Relaxed structures: YbZn11

In YbZn11, one Zn atom in 22 (site 1 of 3) was replaced by Cd or Au. All runs used one cell of 24 atoms, in which the atoms and the lattice relaxed.

Cd substituting for Zn (site 1 of 3) in YbZn11 (I41/amd), 1 in 22, relaxed in r2SCAN:
{"group": "I-4m2", "cell": {"a": 10.529, "c": 6.74}, "sites": [["Cd", "2b", 0, 0, 0.5], ["Yb", "2a", 0, 0, 0], ["Yb", "2c", 0, 0.5, 0.25], ["Zn", "2d", 0, 0.5, 0.75], ["Zn", "8i", 0, 0.2566, 0.6233], ["Zn", "16j", 0.1208, 0.2931, 0.9468], ["Zn", "16j", 0.1225, 0.2079, 0.3019]]}

Cd substituting for Zn (site 1 of 3) in YbZn11 (I41/amd), 1 in 22, relaxed in PBEsol:
{"group": "I-4m2", "cell": {"a": 10.462, "c": 6.714}, "sites": [["Cd", "2b", 0, 0, 0.5], ["Yb", "2a", 0, 0, 0], ["Yb", "2c", 0, 0.5, 0.25], ["Zn", "2d", 0, 0.5, 0.75], ["Zn", "8i", 0, 0.2566, 0.6232], ["Zn", "16j", 0.1206, 0.2933, 0.9478], ["Zn", "16j", 0.1222, 0.2075, 0.3011]]}

Au substituting for Zn (site 1 of 3) in YbZn11 (I41/amd), 1 in 22, relaxed in r2SCAN:
{"group": "I-4m2", "cell": {"a": 10.504, "c": 6.692}, "sites": [["Au", "2b", 0, 0, 0.5], ["Yb", "2a", 0, 0, 0], ["Yb", "2c", 0, 0.5, 0.25], ["Zn", "2d", 0, 0.5, 0.75], ["Zn", "8i", 0, 0.2517, 0.6236], ["Zn", "16j", 0.1209, 0.294, 0.9466], ["Zn", "16j", 0.122, 0.2063, 0.3027]]}

Au substituting for Zn (site 1 of 3) in YbZn11 (I41/amd), 1 in 22, relaxed in PBEsol:
{"group": "I-4m2", "cell": {"a": 10.442, "c": 6.663}, "sites": [["Au", "2b", 0, 0, 0.5], ["Yb", "2a", 0, 0, 0], ["Yb", "2c", 0, 0.5, 0.25], ["Zn", "2d", 0, 0.5, 0.75], ["Zn", "8i", 0, 0.2516, 0.6239], ["Zn", "16j", 0.1206, 0.2944, 0.9475], ["Zn", "16j", 0.1217, 0.2059, 0.3017]]}
